Relaxed structures: SnNbS2Se2

Hydrostatic pressure was applied to SnNbS2Se2. The atoms and the lattice relaxed at each pressure.

SnNbS2Se2 (P3m1), at 2 GPa, relaxed in PBE+D3(BJ) (VASP):
{"group": "P3m1", "cell": {"a": 3.48, "c": 11.687}, "sites": [["Nb", "1b", "1/3", "2/3", 0.2578], ["S", "1a", 0, 0, 0.3819], ["S", "1b", "1/3", "2/3", 0.8927], ["Se", "1a", 0, 0, 0.1143], ["Se", "1b", "1/3", "2/3", 0.5985], ["Sn", "1a", 0, 0, 0.7548]]}

SnNbS2Se2 (P3m1), at 4 GPa, relaxed in PBE+D3(BJ) (VASP):
{"group": "P3m1", "cell": {"a": 3.454, "c": 11.51}, "sites": [["Nb", "1b", "1/3", "2/3", 0.2575], ["S", "1a", 0, 0, 0.3838], ["S", "1b", "1/3", "2/3", 0.8953], ["Se", "1a", 0, 0, 0.112], ["Se", "1b", "1/3", "2/3", 0.5962], ["Sn", "1a", 0, 0, 0.7552]]}

SnNbS2Se2 (P3m1), at 8 GPa, relaxed in PBE+D3(BJ) (VASP):
{"group": "P3m1", "cell": {"a": 3.407, "c": 11.282}, "sites": [["Nb", "1b", "1/3", "2/3", 0.2572], ["S", "1a", 0, 0, 0.3866], ["S", "1b", "1/3", "2/3", 0.8987], ["Se", "1a", 0, 0, 0.1088], ["Se", "1b", "1/3", "2/3", 0.5931], ["Sn", "1a", 0, 0, 0.7556]]}
